Crystal record: TiTaN2 (Pmmn)

TiTaN2 was derived from TiMoN2 (Pmmn) by replacing Mo by Ta.

Structure relaxed by r2SCAN in our DFT code. Also run on that structure: the hybrid HSE06 (our DFT code). Relaxed separately: PBEsol (our DFT code).

Computing times, on virtual CPUs of a shared Intel Xeon server
Method | k-points | One run
r2SCAN (our DFT code) | 13×7×8 | 80 s on 1 CPU
PBEsol (our DFT code) | 13×7×8 | 63 s on 1 CPU
OFR2 (VASP) | 13×7×8 | not given
r2SCAN+rVV10 (VASP) | 13×7×8 | not given
HSE06 (our DFT code) | 11×6×7 | 87 s on 4 CPUs
One run is the wall time to compute the 8-atom cell from scratch, at fixed geometry with those k-points, plus any analysis of its bands, orbitals and charges, which differs between methods.

The resistivity is only the part that phonons cause in a perfect, ordered crystal, by the Boltzmann equation with harmonic phonons and no thermal expansion. In tests, half of 74 compounds measured 1.1 to 2 times r2SCAN's value, or 1.2 to 2.1 times PBEsol's, in part from their defects. A quarter measured more, carbides often several times as much, and a few about a third less than was computed. Spin-orbit coupling is left out, and can matter with Ta: in tests with Ta, W, Re, Ir and Pt, leaving it out put the resistivity 4 to 36% low. The mean over directions is the inverse of the mean conductivity, and is near a polycrystal's value. HSE06 tends to make a metal's bands too wide and its moments too large, so a GGA is often nearer to measurement. The density of states is a broadened average over interpolated bands, and can be 20% or more from the value at the Fermi level itself.

The crystal is orthorhombic, Pmmn (No. 59, origin choice 1), with a = 2.945 Å, b = 5.361 Å, c = 5.096 Å. Its sites are N 4e (0, 0.250, 0.249); Ti 2a (0, 0, 0.914); Ta 2b (1/2, 0, 0.418).

Formation energy (eV/atom): r2SCAN gives −1.553, PBEsol gives −1.563
Volume per atom (Å³): r2SCAN gives 10.06, PBEsol gives 9.88
Resistivity from phonons at 300 K (mean over directions), in μΩ cm: r2SCAN gives 30.9, PBEsol gives 22.5
Bulk modulus (GPa): PBEsol gives 321
Density of states at E_F (states/eV per atom): r2SCAN gives 0.38, HSE06 gives 0.27, PBEsol gives 0.39
Shear modulus (GPa): PBEsol gives 179

It has no band gap in r2SCAN, and the states at the Fermi level are mainly Ti d and Ta d. It has none in HSE06 either.

At 0 K, r2SCAN finds no imaginary vibration in a supercell of 160 atoms.